Relaxed structures: InGaO3

In InGaO3, one Ga atom in 8 was replaced by Si or Ge. All runs used one cell of 40 atoms, in which the atoms and the lattice relaxed.

Si substituting for Ga in InGaO3 (R3c), 1 in 8, relaxed in r2SCAN (VASP):
{"group": "R3", "cell": {"a": 10.531, "c": 13.799}, "sites": [["Ga", "3a", 0, 0, 0.6459], ["Ga", "9b", 0.1655, 0.3353, 0.478], ["Ga", "9b", 0.1676, 0.3428, 0.9741], ["In", "3a", 0, 0, 0.3736], ["In", "3a", 0, 0, 0.8637], ["In", "9b", 0.1644, 0.8302, 0.1963], ["In", "9b", 0.1682, 0.8298, 0.6973], ["O", "9b", 0.0171, 0.8641, 0.0919], ["O", "9b", 0.0288, 0.1762, 0.5775], ["O", "9b", 0.0303, 0.6733, 0.5818], ["O", "9b", 0.0316, 0.3531, 0.0764], ["O", "9b", 0.1436, 0.6769, 0.0784], ["O", "9b", 0.1442, 0.4721, 0.5786], ["O", "9b", 0.1445, 0.012, 0.2448], ["O", "9b", 0.158, 0.1402, 0.7457], ["Si", "3a", 0, 0, 0.1541]]}

Si substituting for Ga in InGaO3 (R3c), 1 in 8, relaxed in PBEsol (VASP):
{"group": "R3", "cell": {"a": 10.535, "c": 13.792}, "sites": [["Ga", "3a", 0, 0, 0.6449], ["Ga", "9b", 0.1655, 0.3352, 0.4776], ["Ga", "9b", 0.1674, 0.3421, 0.9738], ["In", "3a", 0, 0, 0.3738], ["In", "3a", 0, 0, 0.8632], ["In", "9b", 0.1644, 0.8303, 0.1963], ["In", "9b", 0.1683, 0.8298, 0.6974], ["O", "9b", 0.0179, 0.8638, 0.0916], ["O", "9b", 0.0288, 0.1767, 0.5778], ["O", "9b", 0.0302, 0.6736, 0.582], ["O", "9b", 0.0317, 0.3528, 0.0766], ["O", "9b", 0.1441, 0.6772, 0.0787], ["O", "9b", 0.1443, 0.0119, 0.2449], ["O", "9b", 0.1448, 0.4721, 0.5787], ["O", "9b", 0.1577, 0.1403, 0.7458], ["Si", "3a", 0, 0, 0.1545]]}

Ge substituting for Ga in InGaO3 (R3c), 1 in 8, relaxed in r2SCAN (VASP):
{"group": "R3", "cell": {"a": 10.567, "c": 13.839}, "sites": [["Ga", "3a", 0, 0, 0.6462], ["Ga", "9b", 0.1661, 0.3352, 0.4783], ["Ga", "9b", 0.1664, 0.3373, 0.977], ["Ge", "3a", 0, 0, 0.1511], ["In", "3a", 0, 0, 0.371], ["In", "3a", 0, 0, 0.8635], ["In", "9b", 0.1662, 0.8298, 0.1973], ["In", "9b", 0.1669, 0.8329, 0.6963], ["O", "9b", 0.0223, 0.8569, 0.0855], ["O", "9b", 0.0292, 0.6737, 0.5812], ["O", "9b", 0.0293, 0.1756, 0.5784], ["O", "9b", 0.03, 0.3524, 0.0782], ["O", "9b", 0.1451, 0.6762, 0.0793], ["O", "9b", 0.146, 0.4721, 0.5793], ["O", "9b", 0.1507, 0.0137, 0.2461], ["O", "9b", 0.1579, 0.1388, 0.7459]]}
